Trigonal RuPt2AgIr4 from first principles

RuPt2AgIr4 was built from RuNi2AgCu4 (R-3m; itself made from RuNiAl2 by substitution) by replacing Ni by Pt, then replacing Cu by Ir.

We optimised the atoms and lattice with plane-wave r2SCAN in VASP, keeping the symmetry. We then ran GAM (VASP) on the result. For comparison we relaxed it with PBEsol (VASP) and the machine-learned potential MACE-MPA-0.

Computing times, on virtual CPUs of a shared Intel Xeon server
Method | k-points | One run
r2SCAN (VASP) | 10×10×10 | not given
PBEsol (VASP) | 10×10×10 | not given
GAM (VASP) | 10×10×10 | not given
MACE-MPA-0 | n/a | under 1 s on 1 CPU
PBEsol+DMFT (w2dynamics) | 10×10×10 | 13 min on 8 CPUs
One run is the wall time to compute the 8-atom cell from scratch, at fixed geometry with those k-points, plus any analysis of its bands, orbitals and charges, which differs between methods. DMFT's k-points and times are for primitive cells, which can have fewer atoms, and one run covers its bands and all the iterations of its loop.

A machine-learned potential finds that this structure, once disturbed, distorts and gains at least 321 meV per atom. r2SCAN tends to overstate a metal's moments. GAM is a nonseparable gradient functional of the Minnesota family, made for molecules, including those with transition metals. The density of states is a broadened average over interpolated bands, and can be 20% or more from the value at the Fermi level itself. The spins were started parallel, and another order may lie lower.

Trigonal, R-3m (No. 166, hexagonal axes), with a = 4.407 Å, c = 21.696 Å
Pt 6c (0, 0, 0.2513)
Ir 6c (0, 0, 0.3775), 6c (0, 0, 0.1285)
Ru 3b (0, 0, 1/2)
Ag 3a (0, 0, 0)

Formation energy (eV/atom): r2SCAN gives 0.497, PBEsol gives 0.547, MACE-MPA-0 gives 0.494
Spin moment per atom (μB): r2SCAN gives 0.57, PBEsol gives 0.24, GAM gives 0.61
Volume per atom (Å³): r2SCAN gives 15.21, PBEsol gives 14.85, MACE-MPA-0 gives 16.00
Density of states at E_F (states/eV per atom): r2SCAN gives 0.89, PBEsol gives 1.25, GAM gives 1.01

It has no band gap in r2SCAN, and the states at the Fermi level are mainly Ir d. Dynamical mean-field theory (PBEsol+DMFT in w2dynamics; U = 4.7 eV and J = 0.62 eV on Ru d) describes the paramagnet at 600 K. Such results depend on U and J. The paramagnet is a bad metal, in which d electrons of Ru scatter too strongly to form quasiparticles, so it has no mass enhancement. It has unscreened d moments of up to 1.2 μB.

At 0 K, MACE-MPA-0 finds it unstable against strain. In r2SCAN it is unstable against its elements.